Relaxed structures: Cd5S2Se3

One point defect at a time was put into Cd5S2Se3: S vacancy (site 2 of 2); Se vacancy (site 1 of 3); Se vacancy (site 2 of 3). The perfect cell has 30 atoms. Its lattice was held, and the atoms relaxed.

Cd5S2Se3 (Cm), relaxed in HSE06 (our DFT code):
{"group": "Cm", "cell": {"a": 7.395, "b": 4.269, "c": 17.627, "beta": 98.04}, "sites": [["Cd", "2a", 0.0999, 0.5, 0.8], ["Cd", "2a", 0.2031, 0, 0.6093], ["Cd", "2a", 0.301, 0.5, 0.4029], ["Cd", "2a", 0.3989, 0, 0.1967], ["Cd", "2a", 0.4968, 0.5, 0.9905], ["S", "2a", 0.0513, 0.5, 0.6538], ["S", "2a", 0.4481, 0.5, 0.8445], ["Se", "2a", 0.1523, 0, 0.4569], ["Se", "2a", 0.2503, 0.5, 0.2508], ["Se", "2a", 0.3482, 0, 0.0446]]}

Cd5S2Se3 (Cm), relaxed in PBEsol (our DFT code):
{"group": "Cm", "cell": {"a": 7.318, "b": 4.225, "c": 17.446, "beta": 98.04}, "sites": [["Cd", "2a", 0.0033, 0, 0.01], ["Cd", "2a", 0.1011, 0.5, 0.8034], ["Cd", "2a", 0.199, 0, 0.597], ["Cd", "2a", 0.2967, 0.5, 0.3902], ["Cd", "2a", 0.4001, 0, 0.1999], ["S", "2a", 0.052, 0, 0.1559], ["S", "2a", 0.4487, 0, 0.3463], ["Se", "2a", 0.1518, 0.5, 0.9555], ["Se", "2a", 0.2497, 0, 0.7491], ["Se", "2a", 0.3476, 0.5, 0.5427]]}

Cd5S2Se3 (Cm), relaxed in r2SCAN+rVV10 (our DFT code):
{"group": "Cm", "cell": {"a": 7.345, "b": 4.241, "c": 17.51, "beta": 98.04}, "sites": [["Cd", "2a", 0.0033, 0, 0.0098], ["Cd", "2a", 0.1011, 0.5, 0.8034], ["Cd", "2a", 0.199, 0, 0.5971], ["Cd", "2a", 0.2967, 0.5, 0.3903], ["Cd", "2a", 0.4, 0, 0.1999], ["S", "2a", 0.052, 0, 0.1559], ["S", "2a", 0.4487, 0, 0.3463], ["Se", "2a", 0.1518, 0.5, 0.9555], ["Se", "2a", 0.2497, 0, 0.7491], ["Se", "2a", 0.3476, 0.5, 0.5427]]}

Cd5S2Se3 (Cm), relaxed in LDA (CP2K):
{"group": "Cm", "cell": {"a": 7.278, "b": 4.202, "c": 17.338, "beta": 98.04}, "sites": [["Cd", "2a", 0.0999, 0.5, 0.8002], ["Cd", "2a", 0.2031, 0, 0.6091], ["Cd", "2a", 0.301, 0.5, 0.4028], ["Cd", "2a", 0.3989, 0, 0.1967], ["Cd", "2a", 0.4969, 0.5, 0.9908], ["S", "2a", 0.0512, 0.5, 0.6535], ["S", "2a", 0.448, 0.5, 0.8444], ["Se", "2a", 0.1523, 0, 0.4568], ["Se", "2a", 0.2503, 0.5, 0.2508], ["Se", "2a", 0.3482, 0, 0.0448]]}

A neutral S vacancy (site 2 of 2) in Cd5S2Se3 (Cm), 30-atom cell, relaxed in HSE06 (our DFT code):
29
Lattice="-6.4039 -3.6973 0 0 -7.3945 0 2.1346 1.2324 17.4536" pbc="T T T"
Cd -4.139 -7.324 0.085
Cd -2.008 -3.62 0.085
Cd -6.17 -3.562 0.804
S -4.368 -7.354 2.665
S -2.149 -3.803 2.665
Cd 0.034 -5.263 3.251
Cd -4.541 -4.733 3.251
Cd -2.635 -1.521 3.581
S -0.061 -5.032 5.861
S -4.388 -4.932 5.861
S -2.217 -1.28 6.029
Cd -2.24 -6.149 6.709
Cd -0.042 -2.562 6.709
Cd -4.387 -2.533 6.849
Se -2.15 -6.16 9.401
Se -0.006 -2.479 9.401
Se -4.272 -2.466 9.497
Cd -4.276 -7.367 10.444
Cd -2.114 -3.717 10.444
Cd -0.023 -0.013 10.414
Se -4.206 -7.306 13.114
Se -2.027 -3.687 13.114
Se 0.057 0.033 13.09
Cd 0.128 -4.918 14.134
Cd -4.195 -4.825 14.134
Cd -2.09 -1.207 14.053
Se -2.08 -1.201 16.715
Se 0.263 -4.933 16.816
Se -4.141 -4.7 16.816

A neutral S vacancy (site 2 of 2) in Cd5S2Se3 (Cm), 30-atom cell, relaxed in PBEsol (our DFT code):
29
Lattice="-6.3378 -3.6591 0 0 -7.3183 0 2.1126 1.2197 17.2746" pbc="T T T"
Cd -4.089 -7.247 0.086
Cd -1.983 -3.576 0.086
Cd -6.1 -3.522 0.857
S -4.34 -7.271 2.637
S -2.129 -3.783 2.637
Cd 0.039 -5.244 3.193
Cd -4.522 -4.663 3.193
Cd -2.631 -1.519 3.544
S -0.06 -4.987 5.778
S -4.349 -4.877 5.778
S -2.193 -1.266 5.971
Cd -2.224 -6.08 6.619
Cd -0.04 -2.545 6.619
Cd -4.342 -2.507 6.772
Se -2.127 -6.094 9.289
Se -0.003 -2.455 9.289
Se -4.224 -2.438 9.4
Cd -4.23 -7.285 10.34
Cd -2.086 -3.68 10.34
Cd -0.025 -0.014 10.301
Se -4.161 -7.218 12.986
Se -1.994 -3.654 12.986
Se 0.055 0.032 12.955
Cd -2.072 -1.196 13.915
Cd 0.139 -4.872 14.007
Cd -4.15 -4.761 14.007
Se -2.074 -1.197 16.554
Se 0.288 -4.89 16.665
Se -4.09 -4.624 16.665

A neutral S vacancy (site 2 of 2) in Cd5S2Se3 (Cm), 30-atom cell, relaxed in r2SCAN (our DFT code):
29
Lattice="-6.3938 -3.6915 0 0 -7.3829 0 2.1313 1.2305 17.4246" pbc="T T T"
Cd -4.128 -7.311 0.087
Cd -2.002 -3.611 0.087
Cd -6.161 -3.557 0.85
S -4.374 -7.339 2.664
S -2.148 -3.81 2.664
Cd 0.035 -5.294 3.224
Cd -4.567 -4.706 3.224
Cd -2.642 -1.525 3.572
S -0.057 -5.029 5.833
S -4.384 -4.918 5.833
S -2.21 -1.276 6.019
Cd -2.24 -6.133 6.681
Cd -0.038 -2.565 6.681
Cd -4.378 -2.528 6.838
Se -2.145 -6.147 9.373
Se -0.003 -2.476 9.373
Se -4.261 -2.46 9.484
Cd -4.267 -7.349 10.429
Cd -2.104 -3.712 10.429
Cd -0.025 -0.015 10.392
Se -4.197 -7.287 13.097
Se -2.016 -3.683 13.097
Se 0.057 0.033 13.067
Cd -2.088 -1.205 14.037
Cd 0.135 -4.913 14.123
Cd -4.187 -4.809 14.123
Se -2.087 -1.205 16.697
Se 0.279 -4.93 16.802
Se -4.13 -4.676 16.802

A neutral S vacancy (site 2 of 2) in Cd5S2Se3 (Cm), 30-atom cell, relaxed in r2SCAN+rVV10 (our DFT code):
29
Lattice="-6.3612 -3.6727 0 0 -7.3453 0 2.1204 1.2242 17.3377" pbc="T T T"
Cd -4.113 -7.278 0.092
Cd -1.999 -3.596 0.092
Cd -6.146 -3.549 0.863
S -4.359 -7.295 2.658
S -2.136 -3.8 2.658
Cd 0.037 -5.293 3.203
Cd -4.566 -4.666 3.203
Cd -2.604 -1.503 3.536
S -0.048 -5.004 5.796
S -4.357 -4.885 5.796
S -2.188 -1.263 5.982
Cd -2.226 -6.095 6.637
Cd -0.03 -2.553 6.637
Cd -4.344 -2.508 6.803
Se -2.133 -6.113 9.317
Se 0.001 -2.464 9.317
Se -4.234 -2.445 9.439
Cd -0.026 -0.015 10.334
Cd -4.243 -7.307 10.38
Cd -2.088 -3.693 10.38
Se -4.177 -7.246 13.036
Se -2.002 -3.667 13.036
Se 0.052 0.03 12.998
Cd -2.08 -1.201 13.974
Cd 0.137 -4.894 14.059
Cd -4.17 -4.78 14.059
Se -2.093 -1.208 16.623
Se 0.278 -4.913 16.725
Se -4.115 -4.648 16.725

A neutral S vacancy (site 2 of 2) in Cd5S2Se3 (Cm), 30-atom cell, relaxed in LDA (CP2K):
29
Lattice="-6.3026 -3.6388 0 0 -7.2776 0 2.1009 1.2129 17.1678" pbc="T T T"
Cd -4.069 -7.212 0.079
Cd -1.977 -3.557 0.079
Cd -6.081 -3.511 0.866
S -4.324 -7.23 2.619
S -2.121 -3.768 2.619
Cd 0.036 -5.239 3.16
Cd -4.519 -4.626 3.16
Cd -2.569 -1.483 3.505
S -0.054 -4.959 5.735
S -4.322 -4.845 5.735
S -2.174 -1.255 5.937
Cd -2.207 -6.041 6.58
Cd -0.032 -2.53 6.58
Cd -4.312 -2.49 6.737
Se -2.115 -6.058 9.235
Se -0.001 -2.442 9.235
Se -4.198 -2.424 9.35
Cd -0.025 -0.015 10.237
Cd -4.204 -7.242 10.279
Cd -2.072 -3.659 10.279
Se -4.138 -7.176 12.911
Se -1.981 -3.634 12.911
Se 0.049 0.028 12.877
Cd -2.064 -1.192 13.836
Cd 0.141 -4.849 13.919
Cd -4.129 -4.731 13.919
Se -2.079 -1.2 16.46
Se 0.285 -4.867 16.563
Se -4.072 -4.597 16.563

A neutral Se vacancy (site 1 of 3) in Cd5S2Se3 (Cm), 30-atom cell, relaxed in HSE06 (our DFT code):
29
Lattice="-6.4039 -3.6973 0 0 -7.3945 0 2.1346 1.2324 17.4536" pbc="T T T"
Cd -4.672 -7.627 0.237
S -0.114 -7.383 2.494
S -2.182 -3.802 2.494
S -4.334 -7.432 2.7
Cd -4.361 -4.898 3.359
Cd -2.153 -1.328 3.359
Cd -0.113 -4.995 3.494
S -4.29 -4.925 5.954
S -0.012 -4.937 6.044
S -2.141 -1.253 5.954
Cd -2.163 -6.179 6.808
Cd -4.258 -2.481 6.835
Cd -0.009 -2.447 6.835
Se -2.09 -6.136 9.504
Se -4.171 -2.455 9.525
Se 0.058 -2.385 9.525
Cd -4.234 -7.374 10.482
Cd 0.066 -7.297 10.542
Cd -2.017 -3.688 10.542
Se -4.208 -7.359 13.16
Se 0.13 -7.18 13.236
Se -1.884 -3.691 13.236
Cd -2.003 -8.547 14.004
Cd -4.134 -4.856 14.004
Cd 0.219 -4.803 14.625
Se -2.123 -1.369 16.676
Se 2.022 -1.154 16.676
Cd 1.728 -5.835 17.32
Cd 0.08 -2.98 17.32

A neutral Se vacancy (site 1 of 3) in Cd5S2Se3 (Cm), 30-atom cell, relaxed in PBEsol (our DFT code):
29
Lattice="-6.3378 -3.6591 0 0 -7.3183 0 2.1126 1.2197 17.2746" pbc="T T T"
Cd -4.645 -7.561 0.234
S -0.121 -7.305 2.444
S -2.161 -3.77 2.444
S -4.293 -7.357 2.679
Cd -4.325 -4.844 3.307
Cd -2.132 -1.323 3.307
Cd -0.115 -4.945 3.454
S -4.246 -4.872 5.88
S -2.118 -1.241 5.88
S -0.011 -4.885 5.984
Cd -2.145 -6.117 6.73
Cd -4.212 -2.456 6.763
Cd -0.007 -2.419 6.763
Se -2.069 -6.073 9.404
Se -4.115 -2.433 9.43
Se 0.06 -2.347 9.43
Cd -4.194 -7.3 10.382
Cd 0.069 -7.208 10.451
Cd -1.982 -3.654 10.451
Se -4.178 -7.291 13.036
Se 0.139 -7.074 13.12
Se -1.832 -3.661 13.12
Cd -1.974 -8.452 13.855
Cd -4.082 -4.802 13.855
Cd 0.229 -4.747 14.559
Se -2.104 -1.378 16.502
Se 1.979 -1.133 16.502
Cd 1.681 -5.749 17.121
Cd 0.087 -2.988 17.121

A neutral Se vacancy (site 1 of 3) in Cd5S2Se3 (Cm), 30-atom cell, relaxed in r2SCAN (our DFT code):
29
Lattice="-6.3938 -3.6915 0 0 -7.3829 0 2.1313 1.2305 17.4246" pbc="T T T"
Cd -4.676 -7.622 0.236
S -0.12 -7.368 2.47
S -2.179 -3.803 2.47
S -4.328 -7.421 2.699
Cd -4.361 -4.885 3.339
Cd -2.149 -1.335 3.339
Cd -0.116 -4.989 3.488
S -4.283 -4.915 5.934
S -2.136 -1.252 5.934
S -0.011 -4.928 6.037
Cd -2.164 -6.171 6.792
Cd -4.249 -2.477 6.825
Cd -0.007 -2.441 6.825
Se -2.085 -6.126 9.486
Se -4.156 -2.452 9.512
Se 0.061 -2.373 9.512
Cd -4.228 -7.363 10.472
Cd 0.069 -7.277 10.536
Cd -2.005 -3.685 10.536
Se -4.209 -7.352 13.147
Se 0.138 -7.149 13.227
Se -1.86 -3.689 13.227
Cd -1.993 -8.528 13.979
Cd -4.12 -4.845 13.979
Cd 0.224 -4.792 14.66
Se -2.123 -1.379 16.65
Se 2.006 -1.149 16.65
Cd 1.695 -5.807 17.27
Cd 0.081 -3.011 17.27

A neutral Se vacancy (site 1 of 3) in Cd5S2Se3 (Cm), 30-atom cell, relaxed in r2SCAN+rVV10 (our DFT code):
29
Lattice="-6.3612 -3.6727 0 0 -7.3453 0 2.1204 1.2242 17.3377" pbc="T T T"
Cd -4.622 -7.565 0.215
S -0.115 -7.325 2.448
S -2.161 -3.782 2.448
S -4.296 -7.377 2.68
Cd -4.337 -4.854 3.314
Cd -2.131 -1.329 3.314
Cd -0.104 -4.957 3.466
S -4.26 -4.887 5.898
S -2.122 -1.245 5.898
S -0.007 -4.901 6.007
Cd -2.153 -6.14 6.752
Cd -4.223 -2.463 6.792
Cd -0.004 -2.426 6.792
Se -2.08 -6.097 9.436
Se -4.132 -2.442 9.467
Se 0.059 -2.357 9.467
Cd -4.211 -7.328 10.428
Cd 0.065 -7.236 10.491
Cd -1.993 -3.671 10.491
Se -4.205 -7.325 13.092
Se 0.132 -7.104 13.168
Se -1.846 -3.679 13.168
Cd -1.988 -8.487 13.909
Cd -4.104 -4.824 13.909
Cd 0.21 -4.776 14.621
Se -2.116 -1.38 16.571
Se 1.987 -1.143 16.571
Cd 1.669 -5.775 17.179
Cd 0.074 -3.013 17.179

A neutral Se vacancy (site 1 of 3) in Cd5S2Se3 (Cm), 30-atom cell, relaxed in LDA (CP2K):
29
Lattice="-6.3026 -3.6388 0 0 -7.2776 0 2.1009 1.2129 17.1678" pbc="T T T"
Cd -4.571 -7.491 0.202
S -0.117 -7.259 2.41
S -2.144 -3.749 2.41
S -4.262 -7.313 2.653
Cd -4.296 -4.812 3.278
Cd -2.114 -1.314 3.278
Cd -0.109 -4.915 3.429
S -4.222 -4.843 5.844
S -2.104 -1.235 5.844
S -0.008 -4.856 5.951
Cd -2.133 -6.083 6.696
Cd -4.185 -2.442 6.733
Cd -0.005 -2.404 6.733
Se -2.062 -6.042 9.353
Se -4.091 -2.42 9.383
Se 0.06 -2.333 9.383
Cd -4.173 -7.261 10.331
Cd 0.067 -7.165 10.392
Cd -1.97 -3.637 10.392
Se -4.169 -7.259 12.968
Se 0.132 -7.034 13.045
Se -1.824 -3.646 13.045
Cd -1.969 -8.407 13.771
Cd -4.064 -4.78 13.771
Cd 0.214 -4.728 14.488
Se -2.1 -1.376 16.4
Se 1.96 -1.13 16.4
Cd 1.655 -5.714 16.993
Cd 0.081 -2.988 16.993

A neutral Se vacancy (site 2 of 3) in Cd5S2Se3 (Cm), 30-atom cell, relaxed in HSE06 (our DFT code):
29
Lattice="-6.4039 -3.6973 0 0 -7.3945 0 2.1346 1.2324 17.4536" pbc="T T T"
Cd -4.346 -7.339 0.035
Cd -2.125 -3.792 0.035
Cd -0.117 -0.068 0.169
S -4.278 -7.383 2.626
S -2.129 -3.71 2.626
S -0.004 -0.002 2.716
Cd -4.247 -4.939 3.503
Cd 0.004 -4.906 3.503
Cd -2.152 -1.243 3.483
S -4.182 -4.914 6.082
S 0.057 -4.862 6.082
S -2.091 -1.207 6.065
Cd -2.031 -6.15 6.932
Cd -4.233 -2.444 6.883
Cd 0.063 -2.381 6.932
Se -1.897 -6.152 9.634
Se -4.207 -2.429 9.562
Se 0.127 -2.264 9.634
Cd -4.136 -7.326 10.423
Cd -2.008 -3.617 10.423
Cd 0.205 0.118 10.987
Se -4.389 -7.322 13.089
Se -2.131 -3.837 13.089
Cd 0.075 -5.47 13.693
Cd -4.7 -4.594 13.693
Cd -2.568 -1.483 14.144
Se -0.034 -5.024 16.447
Se -4.368 -4.912 16.447
Se -2.196 -1.268 16.705

A neutral Se vacancy (site 2 of 3) in Cd5S2Se3 (Cm), 30-atom cell, relaxed in PBEsol (our DFT code):
29
Lattice="-6.3378 -3.6591 0 0 -7.3183 0 2.1126 1.2197 17.2746" pbc="T T T"
Cd -4.306 -7.256 0.025
Cd -2.099 -3.761 0.025
Cd -0.125 -0.072 0.169
S -4.234 -7.304 2.592
S -2.105 -3.674 2.592
S -0.004 -0.002 2.693
Cd -2.135 -1.232 3.444
Cd -4.201 -4.888 3.469
Cd 0.004 -4.854 3.469
S -4.128 -4.863 6.026
S 0.062 -4.802 6.026
S -2.068 -1.194 6.006
Cd -4.188 -2.418 6.818
Cd -1.999 -6.087 6.871
Cd 0.067 -2.347 6.871
Se -1.846 -6.095 9.549
Se -4.174 -2.41 9.474
Se 0.136 -2.21 9.549
Cd -4.082 -7.245 10.309
Cd -1.977 -3.572 10.309
Cd 0.214 0.124 10.953
Se -4.368 -7.238 12.952
Se -2.115 -3.823 12.952
Cd 0.079 -5.45 13.523
Cd -4.68 -4.525 13.523
Cd -2.568 -1.482 13.998
Se -0.034 -4.979 16.248
Se -4.329 -4.859 16.248
Se -2.175 -1.256 16.543

A neutral Se vacancy (site 2 of 3) in Cd5S2Se3 (Cm), 30-atom cell, relaxed in r2SCAN (our DFT code):
29
Lattice="-6.3938 -3.6915 0 0 -7.3829 0 2.1313 1.2305 17.4246" pbc="T T T"
Cd -4.343 -7.321 0.025
Cd -2.118 -3.792 0.025
Cd -0.127 -0.073 0.17
S -4.27 -7.368 2.615
S -2.123 -3.705 2.615
S -0.003 -0.002 2.715
Cd -4.237 -4.93 3.498
Cd 0.005 -4.895 3.498
Cd -2.152 -1.242 3.475
S -4.167 -4.907 6.076
S 0.061 -4.847 6.076
S -2.087 -1.205 6.058
Cd -2.02 -6.141 6.93
Cd -4.227 -2.44 6.878
Cd 0.066 -2.37 6.93
Se -1.872 -6.146 9.628
Se -4.207 -2.429 9.555
Se 0.135 -2.24 9.628
Cd -4.121 -7.31 10.4
Cd -1.997 -3.605 10.4
Cd 0.212 0.122 11.03
Se -4.394 -7.31 13.067
Se -2.134 -3.842 13.067
Cd 0.073 -5.493 13.645
Cd -4.721 -4.573 13.645
Cd -2.577 -1.488 14.124
Se -0.035 -5.02 16.396
Se -4.365 -4.903 16.396
Se -2.195 -1.267 16.683

A neutral Se vacancy (site 2 of 3) in Cd5S2Se3 (Cm), 30-atom cell, relaxed in r2SCAN+rVV10 (our DFT code):
29
Lattice="-6.3612 -3.6727 0 0 -7.3453 0 2.1204 1.2242 17.3377" pbc="T T T"
Cd -4.317 -7.277 0.019
Cd -2.099 -3.773 0.019
Cd -0.121 -0.07 0.167
S -4.247 -7.328 2.597
S -2.109 -3.686 2.597
S 0 0 2.703
Cd -4.212 -4.904 3.482
Cd 0.008 -4.869 3.482
Cd -2.142 -1.237 3.455
S -4.143 -4.884 6.049
S 0.06 -4.819 6.049
S -2.08 -1.201 6.028
Cd -2.008 -6.113 6.9
Cd -4.209 -2.43 6.851
Cd 0.063 -2.355 6.9
Se -4.202 -2.426 9.516
Se -1.857 -6.121 9.586
Se 0.132 -2.22 9.586
Cd -4.102 -7.275 10.347
Cd -1.99 -3.588 10.347
Cd 0.198 0.115 11.01
Se -4.38 -7.272 13.004
Se -2.127 -3.83 13.004
Cd 0.063 -5.479 13.571
Cd 1.648 -0.878 13.571
Cd -2.536 -1.464 14.038
Se -0.028 -4.993 16.301
Se -4.338 -4.874 16.301
Se -2.176 -1.256 16.595

A neutral Se vacancy (site 2 of 3) in Cd5S2Se3 (Cm), 30-atom cell, relaxed in LDA (CP2K):
29
Lattice="-6.3026 -3.6388 0 0 -7.2776 0 2.1009 1.2129 17.1678" pbc="T T T"
Cd -4.278 -7.219 0.007
Cd -2.088 -3.734 0.007
Cd -0.123 -0.071 0.15
S -4.212 -7.264 2.566
S -2.094 -3.654 2.566
S -0.003 -0.002 2.668
Cd -4.177 -4.862 3.448
Cd 0.004 -4.826 3.448
Cd -2.124 -1.226 3.421
S -4.104 -4.839 5.996
S 0.06 -4.774 5.996
S -2.061 -1.19 5.975
Cd -1.987 -6.056 6.845
Cd -4.17 -2.407 6.795
Cd 0.064 -2.331 6.845
Se -4.164 -2.404 9.433
Se -1.833 -6.066 9.506
Se 0.133 -2.193 9.506
Cd -4.062 -7.207 10.25
Cd -1.97 -3.553 10.25
Cd 0.206 0.119 10.922
Se -4.35 -7.202 12.875
Se -2.109 -3.805 12.875
Cd 0.072 -5.433 13.433
Cd 1.634 -0.859 13.433
Cd -2.493 -1.439 13.878
Se -0.033 -4.949 16.133
Se -4.302 -4.832 16.133
Se -2.162 -1.248 16.425
